KLaZr2O6 (Amm2)

KLaZr2O6 was derived from KLaHf2O6 (Cm; itself made from BaTiO3 by substitution) by relaxing it anew from a structure of space group Cm, then replacing Hf by Zr.

PBE: plane-wave DFT (VASP), gave the structure
HSE06@PBE: hybrid DFT (GPAW), at the PBE geometry
MACE-MPA-0: machine-learned potential, relaxed for itself
r2SCAN: meta-GGA DFT (VASP), at the PBE geometry

Computing times, on virtual CPUs of a shared server
Method | k-points | One run
PBE (VASP) | 6×6×3 | not given
r2SCAN (VASP) | 6×6×3 | not given
HSE06@PBE (GPAW) | 4×4×2 | 4.5 min on 4 CPUs
MACE-MPA-0 | n/a | under 1 s on 1 CPU
One run is the wall time to compute the 10-atom cell from scratch, at fixed geometry with those k-points, plus any analysis of its bands, orbitals and charges, which differs between methods.

A machine-learned potential finds that this structure, once disturbed, distorts and gains at least 30 meV per atom.

Property | Method and value
Band gap (eV) | PBE gives 3.27, HSE06@PBE gives 5.25, r2SCAN gives 3.78
Formation energy (eV/atom) | PBE gives −3.221, MACE-MPA-0 gives −3.304
Volume per atom (Å³) | PBE gives 14.51, MACE-MPA-0 gives 14.74
Harmonic-mean hole mass (m_e) | PBE gives 1.46

In PBE the gap is indirect; the valence edge is mainly O p; the conduction edge is mainly Zr d.

At 0 K, MACE-MPA-0 finds it unstable, with imaginary vibration at the zone centre (down to 35i cm⁻¹).

The crystal is orthorhombic (Amm2). Its primitive cell in POSCAR format:
KLaZr2O6
1.0
2.9573 -2.9276 0.0059
2.9573 2.9276 0.0059
-0.0168 0 8.3799
O K La Zr
6 1 1 2
Direct
0.0096 0.5239 0.2165
0.5239 0.0096 0.2165
0.5076 0.5076 0.4971
0.0096 0.5239 0.7777
0.5239 0.0096 0.7777
0.5324 0.5324 0.9971
0.998 0.998 0.4971
0.9535 0.9535 0.9971
0.4997 0.4997 0.2503
0.4997 0.4997 0.7439

La has 5 O at 2.49 to 2.57 Å.